Ba2ZnCdSn2 (C2/m)

This crystal was derived from BaZnSn (P63/mmc) by replacing 50% of the Zn by Cd in an ordered pattern.

Structure relaxed by r2SCAN in a DFT program. Relaxed separately: the hybrid HSE06, PBEsol and the machine-learned potential MACE-MPA-0.

Computing times, on virtual CPUs of a shared AMD EPYC server
Method | k-points | One run
r2SCAN | 7×7×7 | 3.2 min on 2 CPUs
PBEsol | 7×7×7 | 2 min on 2 CPUs
r2SCAN+SOC | 7×7×7 | 3.5 min on 8 CPUs
HISS | 7×7×7 | 93 s on 16 CPUs
HSE06 | 7×7×7 | 87 s on 16 CPUs
MACE-MPA-0 | n/a | under 1 s on 1 CPU
One run is the wall time to compute the 12-atom cell from scratch, at fixed geometry with those k-points, plus any analysis of its bands, orbitals and charges, which differs between methods.

HSE06 tends to make a metal's bands too wide and its moments too large, so a GGA is often nearer to measurement. The density of states is a broadened average over interpolated bands, and can be 20% or more from the value at the Fermi level itself.

Monoclinic, C2/m (No. 12), with a = 21.458 Å, b = 4.816 Å, c = 8.354 Å, β = 112.9°
Cd 4i (0.1254, 0, 0.792)
Zn 4i (0.6245, 0, 0.292)
Sn 4i (0.3732, 0, 0.028), 4i (0.1234, 0, 0.447)
Ba 2a (0, 0, 0), 2d (0, 1/2, 1/2), 4i (0.2512, 0, 0.256)

At 0 K, r2SCAN finds no imaginary vibration at the zone centre.

Formation energy (eV/atom): r2SCAN gives −0.646, HSE06 gives −0.612, PBEsol gives −0.557, MACE-MPA-0 gives −0.529
Volume per atom (Å³): r2SCAN gives 33.14, HSE06 gives 33.30, PBEsol gives 31.68, MACE-MPA-0 gives 33.65
Bulk modulus (GPa): PBEsol gives 37, MACE-MPA-0 gives 31
Density of states within 0.4 eV of E_F (states/eV per atom): r2SCAN gives 0.27, HSE06 gives 0.22, PBEsol gives 0.38
Shear modulus (GPa): PBEsol gives 25, MACE-MPA-0 gives 20
Debye temperature from elasticity (K): PBEsol gives 211, MACE-MPA-0 gives 190

It has no band gap in r2SCAN. It has none in HISS or HSE06 either.